Relaxed structures: TiSi2

Films of TiSi2 with (100) faces were cut to different thicknesses. Each has the bulk's composition, and bare surfaces. The in-plane lattice was held at the bulk's, and all atoms relaxed.

The (100) surface of TiSi2 (Fddd), 8.4 Å film, relaxed in PBE (VASP):
21
Lattice="5.9493 0.0005 0 -0.2049 5.9458 0 0 0 20.2092" pbc="T T F"
Ti 2.975 0 6.529
Si 4.605 1.949 6.663
Si 1.139 3.997 6.663
Si 1.878 1.911 7.637
Si 3.867 4.035 7.637
Ti 0 0 7.704
Si 3.888 0.945 8.902
Ti -0.102 2.973 8.861
Si 1.856 5.001 8.902
Si 0.923 0.955 10.105
Ti 2.872 2.973 10.105
Si 4.822 4.991 10.105
Ti 2.975 0 11.349
Si 4.934 2.028 11.307
Si 0.811 3.919 11.307
Ti 0 0 12.505
Si 1.846 1.943 12.572
Si 3.899 4.004 12.572
Si 3.956 1.277 13.546
Si 1.789 4.67 13.546
Ti -0.102 2.973 13.68
